Magnetic moments of NaMnGaF6 (P-31c)

The starting structure is that of LiPdAlF6 (P-31c), with Pd replaced by Mn, Al replaced by Ga, and Li replaced by Na.

VASP relaxed the atoms and the lattice in PBE+U, with PBE PAW potentials (F, Na_pv, Mn_pv, Ga_d), a 520 eV cutoff, Gaussian smearing of 0.05 eV, U = 3.9 eV on Mn d and 5×5×3 k-points along the computed cell's own vectors. r2SCAN was run once at that geometry, with no U, from the same starting spins. The spins are collinear and spin–orbit coupling is left out, so no moment has an orbital part. An atom's moment is the part within a sphere round it, so the atoms' moments needn't add up to the cell's. In a test, such moments on V to Ni lay typically 0.2 to 0.4 μB from measured ordered moments. In a test, a search of spin orders like the one below ended with antiparallel spins for three in four known antiferromagnets, and with parallel ones for seven in eight ferromagnets.

Computing times, on virtual CPUs of a shared server
Method | k-points | Work | Runs | Total CPU time
PBE+U (VASP) | 5×5×3 | 1 cell of 18 atoms, relaxed | 2 | 23 min
r2SCAN (VASP) | 5×5×3 | 1 cell of 18 atoms, fixed geometry | 1 | 23 min
A total includes any relaxation, mostly from another method's geometry, and further runs for band edges, spin states, other properties or references, whose cells and meshes can differ.

The PBE+U formation energy is against the pure elements, each relaxed by the same method but with no U on Mn. It includes the fitted corrections of Wang et al. (2021) that the Materials Project uses: −0.462 eV for each F and −1.668 eV for each Mn. In a test on known compounds, such values lay typically 0.05 eV per atom from measured enthalpies, and over 0.18 in one case of ten. It doesn't show whether the crystal is stable against other compounds.

The crystal is trigonal (P-31c). Its 18-atom cell in JSON:
{"lattice_angstrom": [[5.3976, 0.0, 0.0], [-2.6988, 4.6745, 0.0], [0.0, 0.0, 9.1488]], "species": ["F", "F", "F", "F", "F", "F", "F", "F", "F", "F", "F", "F", "Na", "Na", "Mn", "Mn", "Ga", "Ga"], "fractional": [[0.3601, 0.3106, 0.1301], [0.6399, 0.9505, 0.6301], [0.0495, 0.6894, 0.6301], [0.3106, 0.3601, 0.6301], [0.6894, 0.6399, 0.3699], [0.6894, 0.0495, 0.1301], [0.9505, 0.6399, 0.1301], [0.9505, 0.3106, 0.3699], [0.3106, 0.9505, 0.8699], [0.3601, 0.0495, 0.3699], [0.6399, 0.6894, 0.8699], [0.0495, 0.3601, 0.8699], [0.3333, 0.6667, 0.25], [0.6667, 0.3333, 0.75], [0.0, 0.0, 0.0], [0.0, 0.0, 0.5], [0.6667, 0.3333, 0.25], [0.3333, 0.6667, 0.75]]}

Spin moments in μB, in the same order of atoms:
PBE+U: 0.02 0.02 0.02 0.02 0.02 0.02 0.02 0.02 0.02 0.02 0.02 0.02 0.00 0.00 4.69 4.69 0.02 0.02
r2SCAN: 0.02 0.02 0.02 0.02 0.02 0.02 0.02 0.02 0.02 0.02 0.02 0.02 0.00 0.00 4.65 4.65 0.02 0.02

Net spin moment of the 18-atom cell: PBE+U gives 10.00 μB, r2SCAN gives 10.00 μB
Formation energy: PBE+U gives −2.983 eV/atom
Volume: PBE+U gives 12.82 Å³ per atom

In PBE+U the state given has parallel spins, and a gap at the computed k-points. Its spins started with sizes of 5 μB on Mn. The crystal was first relaxed from a start with parallel spins, and one other pattern of signs was then tried at that geometry. The first state is the one given. The other had antiparallel spins that cancel, and lay within 1 meV per atom of Mn of it, above or below. So small a difference leaves the true order open. The relaxation kept the symmetry of the atoms and their starting spins. Any distortions of under 0.02 Å were then averaged out.